Crystal record: Al2NbSbO8 (Cm)

The starting structure is that of CoNbO4 (C2/m), with Co replaced by Al and half of the Nb replaced by Sb in one ordered arrangement.

r2SCAN: meta-GGA DFT, gave the structure
PBE0: hybrid DFT, at the r2SCAN geometry
PBEsol: plane-wave DFT, relaxed for itself

Computing times, on virtual CPUs of a shared Intel Xeon (Granite Rapids) server
Method | k-points | One run
r2SCAN | 7×7×4 | 3.4 min on 1 CPU
PBEsol | 7×7×4 | 2 min on 1 CPU
r2SCAN+D3(BJ) | 7×7×4 | 2.1 min on 1 CPU
PBE0 | 4×4×2 | 5.1 min on 1 CPU
One run is the wall time to compute the 12-atom cell from scratch, at fixed geometry with those k-points, plus any analysis of its bands, orbitals and charges, which differs between methods.

data_Al2NbSbO8
_symmetry_space_group_name_H-M 'Cm'
_symmetry_Int_Tables_number 8
_cell_length_a 12.1
_cell_length_b 3.798
_cell_length_c 6.424
_cell_angle_alpha 90
_cell_angle_beta 107.29
_cell_angle_gamma 90
loop_
_atom_site_label
_atom_site_fract_x
_atom_site_fract_y
_atom_site_fract_z
O1 0.9406 0 0.1302
O2 0.0607 0 0.8777
O3 0.7391 0 0.8612
O4 0.1349 0 0.5256
O5 0.6418 0 0.2004
O6 0.8614 0 0.4769
O7 0.2627 0 0.1508
O8 0.3569 0 0.7931
Al1 0.8006 0 0.181
Al2 0.2004 0 0.8099
Nb1 0.8942 0 0.7676
Sb1 0.1067 0 0.2256

Nb has 6 O at 1.79 to 2.23 Å; Al has 6 O at 1.76 to 2.09 Å; Sb has 6 O at 1.85 to 2.14 Å.

Property | Method and value
Band gap (eV) | r2SCAN gives 3.76, PBE0 gives 5.61, PBEsol gives 2.94
Formation energy (eV/atom) | r2SCAN gives −2.635, PBEsol gives −2.463
Volume per atom (Å³) | r2SCAN gives 11.75, PBEsol gives 11.81
Mean static permittivity | r2SCAN gives 11.7, PBEsol gives 12.4
Bulk modulus (GPa) | PBEsol gives 178
Harmonic-mean electron mass (m_e) | r2SCAN gives 0.635, PBEsol gives 0.600

In r2SCAN the gap is indirect; the valence edge is mainly O p; the conduction edge is mainly Sb s and O p.

At 0 K, r2SCAN finds no imaginary vibration at the zone centre.